Relaxed structures: NbMoW6

In NbMoW6, a fraction x of the Mo atoms was replaced by Ta. Every composition used one cell of 16 atoms with 2 of these sites, and the atoms and the lattice relaxed.

NbMoW6 (Pmmm), relaxed in r2SCAN:
{"group": "Pmmm", "cell": {"a": 3.176, "b": 4.511, "c": 8.98}, "sites": [["Mo", "1a", 0, 0, 0], ["Nb", "1h", 0.5, 0.5, 0.5], ["W", "1c", 0, 0, 0.5], ["W", "1f", 0.5, 0.5, 0], ["W", "2r", 0, 0.5, 0.2457], ["W", "2s", 0.5, 0, 0.2481]]}

NbMoW6 (Pmmm), relaxed in PBEsol:
{"group": "Pmmm", "cell": {"a": 3.161, "b": 4.484, "c": 8.932}, "sites": [["Mo", "1a", 0, 0, 0], ["Nb", "1h", 0.5, 0.5, 0.5], ["W", "1c", 0, 0, 0.5], ["W", "1f", 0.5, 0.5, 0], ["W", "2r", 0, 0.5, 0.2461], ["W", "2s", 0.5, 0, 0.2481]]}

TaNb2MoW12 (Fmmm), relaxed in PBEsol:
{"group": "Fmmm", "cell": {"a": 6.343, "b": 8.987, "c": 17.904}, "sites": [["Mo", "4b", 0, 0, 0.5], ["Nb", "8f", 0.25, 0.25, 0.25], ["Ta", "4a", 0, 0, 0], ["W", "8e", 0.25, 0.25, 0], ["W", "8i", 0, 0, 0.2505], ["W", "16m", 0, 0.2488, 0.1233], ["W", "16n", 0.2488, 0, 0.3748]]}

TaNbW6 (Pmmm), relaxed in r2SCAN:
{"group": "Pmmm", "cell": {"a": 3.197, "b": 4.518, "c": 9.043}, "sites": [["Nb", "1h", 0.5, 0.5, 0.5], ["Ta", "1a", 0, 0, 0], ["W", "1c", 0, 0, 0.5], ["W", "1f", 0.5, 0.5, 0], ["W", "2r", 0, 0.5, 0.2468], ["W", "2s", 0.5, 0, 0.253]]}

TaNbW6 (Pmmm), relaxed in PBEsol:
{"group": "Pmmm", "cell": {"a": 3.179, "b": 4.498, "c": 8.991}, "sites": [["Nb", "1h", 0.5, 0.5, 0.5], ["Ta", "1a", 0, 0, 0], ["W", "1c", 0, 0, 0.5], ["W", "1f", 0.5, 0.5, 0], ["W", "2r", 0, 0.5, 0.2473], ["W", "2s", 0.5, 0, 0.2528]]}
